Computed properties of LuCrGe2 (Cmcm)

This crystal was modelled from YCrGe2 (Cmcm; itself made from NdFeGe2 by substitution) by replacing Y by Lu.

The geometry is from PBEsol (GPAW, 550 eV cutoff) under symmetry constraints. Values from the machine-learned potential PET-OMat-S follow a separate relaxation.

Computing times, on virtual CPUs of a shared server
Method | k-points | One run
PBEsol (GPAW) | 8×8×8 | 6.2 min on 8 CPUs
PET-OMat-S | n/a | under 1 s on 1 CPU
One run is the wall time to compute the 8-atom cell from scratch, at fixed geometry with those k-points, plus any analysis of its bands, orbitals and charges, which differs between methods.

A machine-learned potential finds that this structure, once disturbed, distorts and gains at least 75 meV per atom. The density of states is a broadened average over interpolated bands, and can be 20% or more from the value at the Fermi level itself. Bulk LuCrGe2 was computed with parallel spins. At its relaxed geometry under PBEsol, one antiparallel start ends about 115 meV per magnetic atom higher, and no other order was tried.

The crystal is orthorhombic, Cmcm (No. 63), with a = 4.128 Å, b = 15.513 Å, c = 4.594 Å. Its sites are Cr 4c (0, 0.2951, 1/4); Ge 4c (0, 0.4516, 1/4), 4c (0, 0.7161, 1/4); Lu 4c (0, 0.0899, 1/4).

At 0 K, PET-OMat-S finds it unstable, with imaginary vibration at the zone centre (down to 94i cm⁻¹).

Formation energy (eV/atom): PET-OMat-S gives −0.206
Spin moment per atom (μB): PBEsol gives 0.43
Volume per atom (Å³): PBEsol gives 18.38, PET-OMat-S gives 19.33
Density of states at E_F (states/eV per atom): PBEsol gives 0.73

It has no band gap in PBEsol, and the states at the Fermi level are mainly Cr d.